Relaxed structures: PdNiGe2

A uniaxial stress strained PdNiGe2 along [001]. Positive strain is tensile. Indices refer to the conventional cell of the ordered crystal (Pmn21). The atoms and the rest of the lattice relaxed, so that the only stress is the imposed one.

PdNiGe2 (Pmn21), +1.5% uniaxial strain along [001], relaxed in PBEsol:
{"group": "Pmn2_1", "cell": {"a": 3.427, "b": 5.603, "c": 6.08}, "sites": [["Ge", "2a", 0, 0.4257, 0.0827], ["Ge", "2a", 0, 0.9452, 0.4198], ["Ni", "2a", 0, 0.7515, 0.8098], ["Pd", "2a", 0, 0.2604, 0.6877]]}

PdNiGe2 (Pmn21), +3% uniaxial strain along [001], relaxed in PBEsol:
{"group": "Pmn2_1", "cell": {"a": 3.387, "b": 5.61, "c": 6.17}, "sites": [["Ge", "2a", 0, 0.4256, 0.0798], ["Ge", "2a", 0, 0.9471, 0.4217], ["Ni", "2a", 0, 0.7503, 0.8096], ["Pd", "2a", 0, 0.2596, 0.6889]]}

PdNiGe2 (Pmn21), +4.5% uniaxial strain along [001], relaxed in PBEsol:
{"group": "Pmn2_1", "cell": {"a": 3.358, "b": 5.601, "c": 6.26}, "sites": [["Ge", "2a", 0, 0.4254, 0.0775], ["Ge", "2a", 0, 0.9492, 0.4229], ["Ni", "2a", 0, 0.7491, 0.8094], ["Pd", "2a", 0, 0.2589, 0.6902]]}

PdNiGe2 (Pmn21), +4.5% uniaxial strain along [001], other dimensions held, relaxed in PBEsol:
{"group": "Pmn2_1", "cell": {"a": 3.486, "b": 5.573, "c": 6.26}, "sites": [["Ge", "2a", 0, 0.4279, 0.0821], ["Ge", "2a", 0, 0.9508, 0.4176], ["Ni", "2a", 0, 0.7487, 0.808], ["Pd", "2a", 0, 0.2575, 0.6923]]}
